Relaxed structures: Ag2O

In Ag2O, every Ag atom was replaced by Li, Na or Hg. Each began in the structure of Ag2O, and the atoms and the lattice relaxed within its symmetry.

Na2O (Pn-3m), unstable to distortion according to a learned potential, relaxed in PBE (VASP):
{"group": "Pn-3m", "origin": 2, "cell": {"a": 5.053}, "sites": [["Na", "4c", 0, 0, 0.5], ["O", "2a", 0.25, 0.25, 0.25]]}

Hg2O (Pn-3m), unstable to distortion according to a learned potential, relaxed in PBE (VASP):
{"group": "Pn-3m", "origin": 2, "cell": {"a": 5.288}, "sites": [["Hg", "4c", 0, 0, 0.5], ["O", "2a", 0.25, 0.25, 0.25]]}

Na2O (Pn-3m), held on the lattice of Ag2O, relaxed in PBE (VASP):
{"group": "Pn-3m", "origin": 2, "cell": {"a": 4.811}, "sites": [["Na", "4c", 0, 0, 0.5], ["O", "2a", 0.25, 0.25, 0.25]]}
